Monoclinic Ag2BrCl3 from first principles

The starting structure is a calculated one from the Open Quantum Materials Database.

The geometry is from r2SCAN+D3(BJ) (our DFT code, 500 eV cutoff) under symmetry constraints. Single-point runs followed with the hybrid HSE06+D3(BJ) (our DFT code). Values from rVV10 (our DFT code) follow a separate relaxation.

Computing times, on virtual CPUs of a shared AMD EPYC server
Method | k-points | One run
r2SCAN+D3(BJ) (our DFT code) | 6×10×6 | 1.8 min on 1 CPU
r2SCAN+D3(BJ) (VASP) | 6×10×6 | not given
rVV10 (our DFT code) | 6×10×6 | 62 s on 1 CPU
v2-sregTM (VASP) | 6×10×6 | not given
r2SCAN+D4 (our DFT code) | 6×10×6 | 57 s on 1 CPU
HSE06+D3(BJ) (our DFT code) | 6×10×6 | 83 s on 6 CPUs
One run is the wall time to compute the 6-atom cell from scratch, at fixed geometry with those k-points, plus any analysis of its bands, orbitals and charges, which differs between methods.

The formation energy's elemental references include the Br2 molecule. HSE06+D3(BJ) tends to make a metal's bands too wide and its moments too large, so a GGA is often nearer to measurement. The density of states is a broadened average over interpolated bands, and can be 20% or more from the value at the Fermi level itself.

The crystal is monoclinic (Pm). Its primitive cell in extended XYZ format, in Å:
6
Lattice="6.6442 0 0.1076 0 3.617 0 -2.9152 0 6.1187" pbc="T T T"
Cl 3.591 0 3.121
Cl 2.04 1.809 6.169
Cl 1.688 1.809 0.045
Br 0.084 0 3.147
Ag 3.728 0 6.207
Ag 1.913 1.809 3.112

Property | Method and value
Formation energy (eV/atom) | r2SCAN+D3(BJ) gives −0.518, rVV10 gives −0.524
Volume per atom (Å³) | r2SCAN+D3(BJ) gives 24.70, rVV10 gives 25.27
Bulk modulus (GPa) | rVV10 gives 26
Density of states at E_F (states/eV per atom) | r2SCAN+D3(BJ) gives 0.78, HSE06+D3(BJ) gives 0.65, rVV10 gives 0.76
Shear modulus (GPa) | rVV10 gives 8
Highest phonon at Γ (cm⁻¹) | rVV10 gives 233

It has no band gap in r2SCAN+D3(BJ), and the states at the Fermi level are mainly Cl p and Ag d. It has none in HSE06+D3(BJ) either. Local-orbital LDA in the program CP2K disagrees on the volume per atom, giving 22.91 Å³.

At 0 K, rVV10 finds no imaginary vibration at the zone centre.